Relaxed structures: UIrSi

Biaxial strain was applied to UIrSi in the (001) plane. Positive strain is tensile. Indices refer to the conventional cell of the ordered crystal (Pnma). The atoms and the rest of the lattice relaxed, so that the only stress is the imposed one.

UIrSi (Pnma), +0.5% biaxial strain in the (001) plane, spin-polarized, relaxed in PBEsol:
{"group": "Pnma", "cell": {"a": 6.645, "b": 4.246, "c": 7.395}, "sites": [["Ir", "4c", 0.2162, 0.25, 0.4144], ["Si", "4c", 0.1839, 0.75, 0.5855], ["U", "4c", 0.0085, 0.75, 0.2017]]}

UIrSi (Pnma), +1% biaxial strain in the (001) plane, spin-polarized, relaxed in PBEsol:
{"group": "Pnma", "cell": {"a": 6.678, "b": 4.267, "c": 7.35}, "sites": [["Ir", "4c", 0.2153, 0.25, 0.4154], ["Si", "4c", 0.1842, 0.75, 0.5858], ["U", "4c", 0.009, 0.75, 0.2017]]}

UIrSi (Pnma), +1.5% biaxial strain in the (001) plane, spin-polarized, relaxed in PBEsol:
{"group": "Pnma", "cell": {"a": 6.711, "b": 4.288, "c": 7.306}, "sites": [["Ir", "4c", 0.2144, 0.25, 0.4164], ["Si", "4c", 0.1845, 0.75, 0.5861], ["U", "4c", 0.0095, 0.75, 0.2016]]}

UIrSi (Pnma), +1.5% biaxial strain in the (001) plane, other dimensions held, spin-polarized, relaxed in PBEsol:
{"group": "Pnma", "cell": {"a": 6.711, "b": 4.288, "c": 7.442}, "sites": [["Ir", "4c", 0.2169, 0.25, 0.4152], ["Si", "4c", 0.1837, 0.75, 0.5855], ["U", "4c", 0.0092, 0.75, 0.2023]]}
